Relaxed structures: C30H18

Hydrostatic pressure was applied to C30H18. The atoms and the lattice relaxed at each pressure.

C30H18 (C2/c), relaxed in HSE06+D3 (VASP):
{"group": "C2/c", "cell": {"a": 22.531, "b": 5.326, "c": 16.751, "beta": 99.12}, "sites": [["C", "8f", 0.0016, 0.1523, 0.4309], ["C", "8f", 0.0037, 0.3118, 0.3636], ["C", "8f", 0.042, 0.0396, 0.5712], ["C", "8f", 0.044, 0.1918, 0.5026], ["C", "8f", 0.045, 0.5, 0.8668], ["C", "8f", 0.0836, 0.0777, 0.6424], ["C", "8f", 0.0867, 0.388, 0.5034], ["C", "8f", 0.0873, 0.4619, 0.9376], ["C", "8f", 0.119, 0.1044, 0.7041], ["C", "8f", 0.1622, 0.1176, 0.7753], ["C", "8f", 0.1633, 0.0694, 0.3343], ["C", "8f", 0.2054, 0.3087, 0.7865], ["C", "8f", 0.2076, 0.0687, 0.4016], ["C", "8f", 0.2487, 0.3822, 0.0887], ["C", "8f", 0.2495, 0.3077, 0.8541], ["H", "8f", 0.0292, 0.2832, 0.1902], ["H", "8f", 0.0454, 0.377, 0.8153], ["H", "8f", 0.1182, 0.419, 0.5584], ["H", "8f", 0.1195, 0.3101, 0.9394], ["H", "8f", 0.1296, 0.2154, 0.3265], ["H", "8f", 0.2046, 0.4548, 0.7414], ["H", "8f", 0.2079, 0.2156, 0.4464], ["H", "8f", 0.2138, 0.3828, 0.0363], ["H", "8f", 0.2169, 0.0453, 0.138]]}

C30H18 (C2/c), relaxed in rVV10 (our DFT code):
{"group": "C2/c", "cell": {"a": 22.217, "b": 5.284, "c": 16.55, "beta": 97.79}, "sites": [["C", "8f", 0.0019, 0.157, 0.4298], ["C", "8f", 0.0043, 0.3207, 0.3618], ["C", "8f", 0.0423, 0.04, 0.5721], ["C", "8f", 0.0446, 0.1967, 0.5024], ["C", "8f", 0.0462, 0.4861, 0.8648], ["C", "8f", 0.0837, 0.0784, 0.6436], ["C", "8f", 0.0876, 0.3973, 0.5029], ["C", "8f", 0.0886, 0.448, 0.9361], ["C", "8f", 0.1194, 0.106, 0.7061], ["C", "8f", 0.163, 0.1177, 0.7771], ["C", "8f", 0.1646, 0.0755, 0.3364], ["C", "8f", 0.2067, 0.3136, 0.7883], ["C", "8f", 0.2097, 0.0763, 0.4037], ["C", "8f", 0.2463, 0.3852, 0.0868], ["C", "8f", 0.2484, 0.189, 0.144], ["H", "8f", 0.0286, 0.2921, 0.1925], ["H", "8f", 0.0469, 0.3605, 0.8126], ["H", "8f", 0.1192, 0.4282, 0.5584], ["H", "8f", 0.1212, 0.2931, 0.9379], ["H", "8f", 0.1306, 0.2249, 0.3286], ["H", "8f", 0.2054, 0.4644, 0.7433], ["H", "8f", 0.2102, 0.2278, 0.4485], ["H", "8f", 0.2109, 0.3868, 0.0345], ["H", "8f", 0.2146, 0.0388, 0.1361]]}

C30H18 (C2/c), relaxed in r2SCAN+D3(BJ) (our DFT code):
{"group": "C2/c", "cell": {"a": 22.203, "b": 5.275, "c": 16.5, "beta": 97.98}, "sites": [["C", "8f", 0.0017, 0.1564, 0.43], ["C", "8f", 0.0038, 0.3197, 0.3623], ["C", "8f", 0.0422, 0.0398, 0.5719], ["C", "8f", 0.0443, 0.196, 0.5024], ["C", "8f", 0.0455, 0.4882, 0.8653], ["C", "8f", 0.0837, 0.0779, 0.6432], ["C", "8f", 0.0871, 0.3956, 0.503], ["C", "8f", 0.0879, 0.4505, 0.9364], ["C", "8f", 0.1193, 0.1052, 0.7055], ["C", "8f", 0.1628, 0.1173, 0.7765], ["C", "8f", 0.1643, 0.0748, 0.3357], ["C", "8f", 0.2062, 0.3124, 0.7878], ["C", "8f", 0.209, 0.0751, 0.403], ["C", "8f", 0.2472, 0.3848, 0.0873], ["C", "8f", 0.2493, 0.1897, 0.1444], ["H", "8f", 0.0291, 0.2913, 0.1918], ["H", "8f", 0.046, 0.3629, 0.8133], ["H", "8f", 0.1186, 0.4261, 0.5584], ["H", "8f", 0.1204, 0.2966, 0.938], ["H", "8f", 0.1305, 0.2235, 0.3278], ["H", "8f", 0.205, 0.4621, 0.7428], ["H", "8f", 0.2095, 0.2258, 0.4477], ["H", "8f", 0.212, 0.3859, 0.0349], ["H", "8f", 0.2157, 0.04, 0.1365]]}

C30H18 (C2/c), at 2 GPa, relaxed in HSE06+D3 (VASP):
{"group": "C2/c", "cell": {"a": 21.438, "b": 5.139, "c": 16.049, "beta": 96.21}, "sites": [["C", "8f", 0.0022, 0.1621, 0.4289], ["C", "8f", 0.0042, 0.3327, 0.3602], ["C", "8f", 0.0426, 0.0393, 0.5722], ["C", "8f", 0.0455, 0.2001, 0.5016], ["C", "8f", 0.0465, 0.4683, 0.8631], ["C", "8f", 0.0845, 0.0782, 0.6444], ["C", "8f", 0.0889, 0.4076, 0.5023], ["C", "8f", 0.0897, 0.4312, 0.9351], ["C", "8f", 0.1203, 0.1063, 0.7074], ["C", "8f", 0.1643, 0.1159, 0.7792], ["C", "8f", 0.1654, 0.0854, 0.3379], ["C", "8f", 0.2082, 0.3171, 0.7913], ["C", "8f", 0.2107, 0.0889, 0.4059], ["C", "8f", 0.2447, 0.3931, 0.0838], ["C", "8f", 0.2467, 0.1883, 0.1403], ["H", "8f", 0.0298, 0.3059, 0.194], ["H", "8f", 0.0467, 0.3357, 0.8108], ["H", "8f", 0.1205, 0.4383, 0.5588], ["H", "8f", 0.1223, 0.2701, 0.9369], ["H", "8f", 0.1308, 0.2379, 0.3291], ["H", "8f", 0.2069, 0.4743, 0.7464], ["H", "8f", 0.2092, 0.3961, 0.0307], ["H", "8f", 0.2107, 0.2463, 0.4505], ["H", "8f", 0.2125, 0.0337, 0.1311]]}

C30H18 (C2/c), at 2 GPa, relaxed in rVV10 (our DFT code):
{"group": "C2/c", "cell": {"a": 21.425, "b": 5.097, "c": 16.051, "beta": 95.79}, "sites": [["C", "8f", 0.0023, 0.1648, 0.4281], ["C", "8f", 0.0046, 0.3381, 0.359], ["C", "8f", 0.043, 0.0401, 0.5726], ["C", "8f", 0.0457, 0.2041, 0.5012], ["C", "8f", 0.0473, 0.4594, 0.8618], ["C", "8f", 0.0847, 0.0789, 0.6448], ["C", "8f", 0.0893, 0.4144, 0.5017], ["C", "8f", 0.0904, 0.4213, 0.9339], ["C", "8f", 0.1206, 0.1076, 0.7083], ["C", "8f", 0.1647, 0.1164, 0.7798], ["C", "8f", 0.1658, 0.0881, 0.3391], ["C", "8f", 0.209, 0.3207, 0.7917], ["C", "8f", 0.2114, 0.0924, 0.4072], ["C", "8f", 0.2436, 0.3935, 0.0828], ["C", "8f", 0.2455, 0.1857, 0.1399], ["H", "8f", 0.0294, 0.3105, 0.1954], ["H", "8f", 0.0477, 0.3256, 0.8089], ["H", "8f", 0.1209, 0.4461, 0.5584], ["H", "8f", 0.1234, 0.2583, 0.9358], ["H", "8f", 0.1309, 0.2426, 0.3306], ["H", "8f", 0.2077, 0.4801, 0.7465], ["H", "8f", 0.208, 0.3964, 0.0297], ["H", "8f", 0.211, 0.0291, 0.1309], ["H", "8f", 0.2113, 0.2518, 0.4522]]}

C30H18 (C2/c), at 2 GPa, relaxed in r2SCAN+D3(BJ) (our DFT code):
{"group": "C2/c", "cell": {"a": 21.285, "b": 5.105, "c": 15.935, "beta": 95.53}, "sites": [["C", "8f", 0.0023, 0.1645, 0.4284], ["C", "8f", 0.0042, 0.3378, 0.3595], ["C", "8f", 0.0429, 0.0393, 0.5724], ["C", "8f", 0.0456, 0.2034, 0.5014], ["C", "8f", 0.0467, 0.4609, 0.8621], ["C", "8f", 0.0847, 0.0778, 0.6445], ["C", "8f", 0.0891, 0.4127, 0.5017], ["C", "8f", 0.09, 0.4238, 0.934], ["C", "8f", 0.1205, 0.1059, 0.7078], ["C", "8f", 0.1646, 0.115, 0.7794], ["C", "8f", 0.1656, 0.0889, 0.3384], ["C", "8f", 0.2086, 0.3188, 0.7916], ["C", "8f", 0.2108, 0.0929, 0.4066], ["C", "8f", 0.2444, 0.3944, 0.083], ["C", "8f", 0.2463, 0.1872, 0.1398], ["H", "8f", 0.0299, 0.3111, 0.1946], ["H", "8f", 0.0469, 0.3271, 0.8094], ["H", "8f", 0.1205, 0.4436, 0.5584], ["H", "8f", 0.1228, 0.2619, 0.9357], ["H", "8f", 0.1308, 0.2428, 0.3297], ["H", "8f", 0.2074, 0.4771, 0.7465], ["H", "8f", 0.209, 0.3967, 0.0298], ["H", "8f", 0.2108, 0.2517, 0.4513], ["H", "8f", 0.2121, 0.031, 0.1306]]}

C30H18 (C2/c), at 4 GPa, relaxed in HSE06+D3 (VASP):
{"group": "C2/c", "cell": {"a": 20.92, "b": 5.016, "c": 15.741, "beta": 94.89}, "sites": [["C", "8f", 0.0027, 0.1668, 0.4278], ["C", "8f", 0.0048, 0.3436, 0.3584], ["C", "8f", 0.0429, 0.0393, 0.5725], ["C", "8f", 0.0462, 0.2054, 0.5011], ["C", "8f", 0.0475, 0.4512, 0.8614], ["C", "8f", 0.085, 0.079, 0.6452], ["C", "8f", 0.0901, 0.4192, 0.5019], ["C", "8f", 0.091, 0.4139, 0.9339], ["C", "8f", 0.121, 0.1075, 0.7087], ["C", "8f", 0.1654, 0.1157, 0.7808], ["C", "8f", 0.1661, 0.0923, 0.3396], ["C", "8f", 0.2098, 0.3221, 0.793], ["C", "8f", 0.2116, 0.0973, 0.4081], ["C", "8f", 0.243, 0.3964, 0.0816], ["C", "8f", 0.2446, 0.185, 0.1383], ["H", "8f", 0.0299, 0.3171, 0.1959], ["H", "8f", 0.0476, 0.3131, 0.8086], ["H", "8f", 0.1213, 0.451, 0.5593], ["H", "8f", 0.1238, 0.2473, 0.9361], ["H", "8f", 0.1307, 0.2483, 0.3307], ["H", "8f", 0.2073, 0.3995, 0.0281], ["H", "8f", 0.2086, 0.484, 0.7477], ["H", "8f", 0.2099, 0.0263, 0.1286], ["H", "8f", 0.2112, 0.259, 0.4531]]}

C30H18 (C2/c), at 4 GPa, relaxed in rVV10 (our DFT code):
{"group": "C2/c", "cell": {"a": 20.797, "b": 5.052, "c": 15.698, "beta": 93.85}, "sites": [["C", "8f", 0.0026, 0.1688, 0.4272], ["C", "8f", 0.0043, 0.3473, 0.3576], ["C", "8f", 0.0435, 0.0389, 0.5724], ["C", "8f", 0.0466, 0.2068, 0.5003], ["C", "8f", 0.0472, 0.4453, 0.8601], ["C", "8f", 0.0855, 0.0784, 0.6447], ["C", "8f", 0.0902, 0.4225, 0.5007], ["C", "8f", 0.091, 0.4081, 0.9324], ["C", "8f", 0.1214, 0.1072, 0.7088], ["C", "8f", 0.1656, 0.1136, 0.7807], ["C", "8f", 0.1664, 0.0972, 0.3394], ["C", "8f", 0.21, 0.3222, 0.7936], ["C", "8f", 0.212, 0.1025, 0.4081], ["C", "8f", 0.2428, 0.3994, 0.081], ["C", "8f", 0.2445, 0.1854, 0.1374], ["H", "8f", 0.0308, 0.3216, 0.1963], ["H", "8f", 0.0469, 0.3061, 0.8071], ["H", "8f", 0.1215, 0.4547, 0.5582], ["H", "8f", 0.1236, 0.24, 0.9347], ["H", "8f", 0.1312, 0.2544, 0.3299], ["H", "8f", 0.2073, 0.402, 0.0272], ["H", "8f", 0.2083, 0.4861, 0.7487], ["H", "8f", 0.2101, 0.0252, 0.1271], ["H", "8f", 0.2116, 0.2657, 0.453]]}

C30H18 (C2/c), at 4 GPa, relaxed in r2SCAN+D3(BJ) (our DFT code):
{"group": "C2/c", "cell": {"a": 20.672, "b": 5.046, "c": 15.587, "beta": 93.61}, "sites": [["C", "8f", 0.0026, 0.169, 0.4274], ["C", "8f", 0.0041, 0.3479, 0.358], ["C", "8f", 0.0434, 0.038, 0.5723], ["C", "8f", 0.0465, 0.2062, 0.5004], ["C", "8f", 0.047, 0.4458, 0.8605], ["C", "8f", 0.0855, 0.0766, 0.6446], ["C", "8f", 0.0902, 0.4208, 0.5008], ["C", "8f", 0.0909, 0.41, 0.9326], ["C", "8f", 0.1213, 0.1046, 0.7085], ["C", "8f", 0.1654, 0.112, 0.7805], ["C", "8f", 0.1662, 0.0976, 0.3392], ["C", "8f", 0.2095, 0.3205, 0.7931], ["C", "8f", 0.2116, 0.1021, 0.4079], ["C", "8f", 0.2434, 0.3991, 0.0813], ["C", "8f", 0.2453, 0.1861, 0.1377], ["H", "8f", 0.031, 0.3233, 0.1957], ["H", "8f", 0.0466, 0.3063, 0.8078], ["H", "8f", 0.1214, 0.4519, 0.5582], ["H", "8f", 0.1237, 0.243, 0.9348], ["H", "8f", 0.1311, 0.2544, 0.3299], ["H", "8f", 0.2079, 0.4831, 0.7481], ["H", "8f", 0.208, 0.4007, 0.0275], ["H", "8f", 0.2112, 0.0258, 0.1274], ["H", "8f", 0.2113, 0.2646, 0.4528]]}

C30H18 (C2/c), at 6 GPa, relaxed in HSE06+D3 (VASP):
{"group": "C2/c", "cell": {"a": 20.459, "b": 4.964, "c": 15.476, "beta": 93.42}, "sites": [["C", "8f", 0.0029, 0.1703, 0.4271], ["C", "8f", 0.0047, 0.3514, 0.3572], ["C", "8f", 0.0433, 0.0387, 0.5724], ["C", "8f", 0.0468, 0.2082, 0.5003], ["C", "8f", 0.0477, 0.4394, 0.86], ["C", "8f", 0.0855, 0.0784, 0.6452], ["C", "8f", 0.0907, 0.4264, 0.5012], ["C", "8f", 0.0916, 0.4025, 0.9328], ["C", "8f", 0.1215, 0.1062, 0.7092], ["C", "8f", 0.166, 0.1131, 0.7815], ["C", "8f", 0.1665, 0.0992, 0.3402], ["C", "8f", 0.2104, 0.3235, 0.7938], ["C", "8f", 0.2121, 0.1043, 0.4091], ["C", "8f", 0.2423, 0.3995, 0.0804], ["C", "8f", 0.2439, 0.1838, 0.137], ["H", "8f", 0.0308, 0.3259, 0.1967], ["H", "8f", 0.0473, 0.2971, 0.8071], ["H", "8f", 0.1217, 0.4587, 0.5592], ["H", "8f", 0.1243, 0.2319, 0.9352], ["H", "8f", 0.1307, 0.2572, 0.3311], ["H", "8f", 0.2067, 0.4015, 0.0265], ["H", "8f", 0.2089, 0.4883, 0.7484], ["H", "8f", 0.2092, 0.0221, 0.1267], ["H", "8f", 0.2115, 0.2685, 0.4544]]}

C30H18 (C2/c), at 6 GPa, relaxed in rVV10 (our DFT code):
{"group": "C2/c", "cell": {"a": 20.403, "b": 5.002, "c": 15.472, "beta": 92.65}, "sites": [["C", "8f", 0.0028, 0.1717, 0.4265], ["C", "8f", 0.0042, 0.3541, 0.3566], ["C", "8f", 0.0439, 0.0381, 0.5723], ["C", "8f", 0.0472, 0.2089, 0.4996], ["C", "8f", 0.0473, 0.4348, 0.8591], ["C", "8f", 0.0861, 0.0776, 0.6447], ["C", "8f", 0.0908, 0.4286, 0.5002], ["C", "8f", 0.0915, 0.3981, 0.9316], ["C", "8f", 0.1218, 0.1059, 0.7092], ["C", "8f", 0.1662, 0.1113, 0.7813], ["C", "8f", 0.1668, 0.103, 0.3399], ["C", "8f", 0.2105, 0.3236, 0.7943], ["C", "8f", 0.2124, 0.1083, 0.4091], ["C", "8f", 0.2422, 0.4017, 0.08], ["C", "8f", 0.2439, 0.184, 0.1363], ["H", "8f", 0.0317, 0.3298, 0.1969], ["H", "8f", 0.0465, 0.2916, 0.8061], ["H", "8f", 0.1218, 0.4615, 0.5584], ["H", "8f", 0.1239, 0.2261, 0.9344], ["H", "8f", 0.1312, 0.2622, 0.3302], ["H", "8f", 0.2068, 0.4032, 0.0257], ["H", "8f", 0.2085, 0.49, 0.7493], ["H", "8f", 0.2096, 0.0207, 0.1252], ["H", "8f", 0.2117, 0.2734, 0.4543]]}

C30H18 (C2/c), at 6 GPa, relaxed in r2SCAN+D3(BJ) (our DFT code):
{"group": "C2/c", "cell": {"a": 20.289, "b": 4.99, "c": 15.363, "beta": 92.45}, "sites": [["C", "8f", 0.0028, 0.172, 0.4266], ["C", "8f", 0.0041, 0.355, 0.357], ["C", "8f", 0.0438, 0.0373, 0.5722], ["C", "8f", 0.0471, 0.2085, 0.4997], ["C", "8f", 0.0473, 0.4349, 0.8595], ["C", "8f", 0.086, 0.0758, 0.6446], ["C", "8f", 0.0908, 0.4272, 0.5004], ["C", "8f", 0.0915, 0.3996, 0.9318], ["C", "8f", 0.1217, 0.1034, 0.709], ["C", "8f", 0.166, 0.1098, 0.7811], ["C", "8f", 0.1666, 0.1033, 0.3399], ["C", "8f", 0.2101, 0.3221, 0.7939], ["C", "8f", 0.2121, 0.1079, 0.4091], ["C", "8f", 0.2427, 0.4016, 0.0801], ["C", "8f", 0.2446, 0.1847, 0.1365], ["H", "8f", 0.0319, 0.3317, 0.1963], ["H", "8f", 0.0463, 0.2913, 0.8068], ["H", "8f", 0.1217, 0.4589, 0.5585], ["H", "8f", 0.1241, 0.2287, 0.9345], ["H", "8f", 0.1311, 0.2619, 0.3305], ["H", "8f", 0.2074, 0.4021, 0.0259], ["H", "8f", 0.2083, 0.4874, 0.7488], ["H", "8f", 0.2105, 0.0214, 0.1255], ["H", "8f", 0.2115, 0.2723, 0.4543]]}

C30H18 (C2/c), at 8 GPa, relaxed in HSE06+D3 (VASP):
{"group": "C2/c", "cell": {"a": 20.104, "b": 4.924, "c": 15.277, "beta": 92.3}, "sites": [["C", "8f", 0.0032, 0.1728, 0.4264], ["C", "8f", 0.0046, 0.3572, 0.3563], ["C", "8f", 0.0436, 0.0381, 0.5722], ["C", "8f", 0.0474, 0.21, 0.4997], ["C", "8f", 0.0479, 0.4305, 0.8591], ["C", "8f", 0.0859, 0.0775, 0.6452], ["C", "8f", 0.0913, 0.4316, 0.5007], ["C", "8f", 0.0922, 0.3942, 0.932], ["C", "8f", 0.1218, 0.1047, 0.7095], ["C", "8f", 0.1665, 0.1108, 0.7819], ["C", "8f", 0.1668, 0.1046, 0.3406], ["C", "8f", 0.2108, 0.3247, 0.7944], ["C", "8f", 0.2125, 0.1093, 0.4099], ["C", "8f", 0.2418, 0.4014, 0.0796], ["C", "8f", 0.2435, 0.1825, 0.1361], ["H", "8f", 0.0315, 0.3327, 0.1972], ["H", "8f", 0.0471, 0.2852, 0.8062], ["H", "8f", 0.122, 0.4642, 0.5594], ["H", "8f", 0.1248, 0.2206, 0.9348], ["H", "8f", 0.1308, 0.2644, 0.3313], ["H", "8f", 0.2062, 0.4022, 0.0253], ["H", "8f", 0.2089, 0.0181, 0.1252], ["H", "8f", 0.2089, 0.4916, 0.7489], ["H", "8f", 0.2118, 0.2754, 0.4554]]}

C30H18 (C2/c), at 8 GPa, relaxed in rVV10 (our DFT code):
{"group": "C2/c", "cell": {"a": 20.064, "b": 4.969, "c": 15.288, "beta": 91.61}, "sites": [["C", "8f", 0.0029, 0.1735, 0.4258], ["C", "8f", 0.0038, 0.3586, 0.3557], ["C", "8f", 0.0443, 0.0378, 0.572], ["C", "8f", 0.0471, 0.4273, 0.858], ["C", "8f", 0.0477, 0.2104, 0.4988], ["C", "8f", 0.0866, 0.0776, 0.6444], ["C", "8f", 0.0912, 0.4336, 0.4996], ["C", "8f", 0.0916, 0.3904, 0.9307], ["C", "8f", 0.1222, 0.1053, 0.7095], ["C", "8f", 0.1666, 0.1094, 0.7817], ["C", "8f", 0.167, 0.1076, 0.3402], ["C", "8f", 0.2109, 0.3244, 0.795], ["C", "8f", 0.2126, 0.113, 0.4097], ["C", "8f", 0.2418, 0.4042, 0.0792], ["C", "8f", 0.2435, 0.1836, 0.1353], ["H", "8f", 0.0328, 0.335, 0.1973], ["H", "8f", 0.0457, 0.2811, 0.8052], ["H", "8f", 0.1217, 0.4674, 0.5584], ["H", "8f", 0.1236, 0.215, 0.934], ["H", "8f", 0.131, 0.2676, 0.3301], ["H", "8f", 0.2065, 0.4049, 0.0245], ["H", "8f", 0.2086, 0.4927, 0.75], ["H", "8f", 0.2093, 0.0182, 0.1234], ["H", "8f", 0.2117, 0.2794, 0.4552]]}

C30H18 (C2/c), at 8 GPa, relaxed in r2SCAN+D3(BJ) (our DFT code):
{"group": "C2/c", "cell": {"a": 19.969, "b": 4.951, "c": 15.183, "beta": 91.46}, "sites": [["C", "8f", 0.003, 0.1741, 0.426], ["C", "8f", 0.0039, 0.3601, 0.3561], ["C", "8f", 0.0441, 0.0368, 0.572], ["C", "8f", 0.0473, 0.4269, 0.8586], ["C", "8f", 0.0477, 0.21, 0.499], ["C", "8f", 0.0865, 0.0753, 0.6445], ["C", "8f", 0.0913, 0.4321, 0.4999], ["C", "8f", 0.0919, 0.3917, 0.9311], ["C", "8f", 0.1221, 0.1024, 0.7093], ["C", "8f", 0.1665, 0.1079, 0.7815], ["C", "8f", 0.1668, 0.1079, 0.3404], ["C", "8f", 0.2105, 0.3231, 0.7945], ["C", "8f", 0.2123, 0.1123, 0.4099], ["C", "8f", 0.2422, 0.4034, 0.0793], ["C", "8f", 0.2442, 0.1836, 0.1356], ["H", "8f", 0.0328, 0.3378, 0.1967], ["H", "8f", 0.0459, 0.2801, 0.806], ["H", "8f", 0.1218, 0.4645, 0.5586], ["H", "8f", 0.1241, 0.2176, 0.9342], ["H", "8f", 0.1309, 0.2677, 0.3308], ["H", "8f", 0.2071, 0.4029, 0.0247], ["H", "8f", 0.2083, 0.4903, 0.7492], ["H", "8f", 0.2102, 0.0181, 0.1239], ["H", "8f", 0.2114, 0.2779, 0.4556]]}
